Computed properties of TaW2Ge2Si4 (Cm)

The starting structure is that of WSi2 (I4/mmm), with 1/3 of the Si replaced by Ge and 1/3 of the W replaced by Ta in one ordered arrangement.

GPAW relaxed the cell in PBEsol, with GPAW's PBE PAW data sets, plane waves to 500 eV, Gaussian smearing of 0.1 eV. A copy was also relaxed with the machine-learned potential MACE-MPA-0.

Computing times, on virtual CPUs of a shared Intel Xeon server
Method | k-points | One run
PBEsol (GPAW) | 7×7×7 | 2.7 min on 4 CPUs
r2SCAN (VASP) | 7×7×7 | not given
MACE-MPA-0 | n/a | under 1 s on 1 CPU
One run is the wall time to compute the 9-atom cell from scratch, at fixed geometry with those k-points, plus any analysis of its bands, orbitals and charges, which differs between methods.

The density of states is a broadened average over interpolated bands, and can be 20% or more from the value at the Fermi level itself.

data_TaW2Ge2Si4
_symmetry_space_group_name_H-M 'Cm'
_symmetry_Int_Tables_number 8
_cell_length_a 12.237
_cell_length_b 4.605
_cell_length_c 4.636
_cell_angle_alpha 90
_cell_angle_beta 101.28
_cell_angle_gamma 90
loop_
_atom_site_label
_atom_site_fract_x
_atom_site_fract_y
_atom_site_fract_z
Si1 0.2251 0 0.1161
Si2 0.4455 0 0.216
Si3 0.5529 0 0.78
Si4 0.7762 0 0.8849
Ge1 0.1128 0 0.5594
Ge2 0.8877 0 0.4426
Ta1 0.6656 0 0.3289
W1 0.9996 0 0.0007
W2 0.3347 0 0.6713

Method | Formation energy (eV/atom) | Volume per atom (Å³) | Bulk modulus (GPa) | Density of states at E_F (states/eV per atom)
PBEsol | −0.328 | 14.23 | n/a | 0.28
MACE-MPA-0 | −0.246 | 14.32 | 227 | n/a

It has no band gap in PBEsol, and the states at the Fermi level are mainly W d and Ta d.

At 0 K, MACE-MPA-0 finds no imaginary vibration in a supercell of 72 atoms.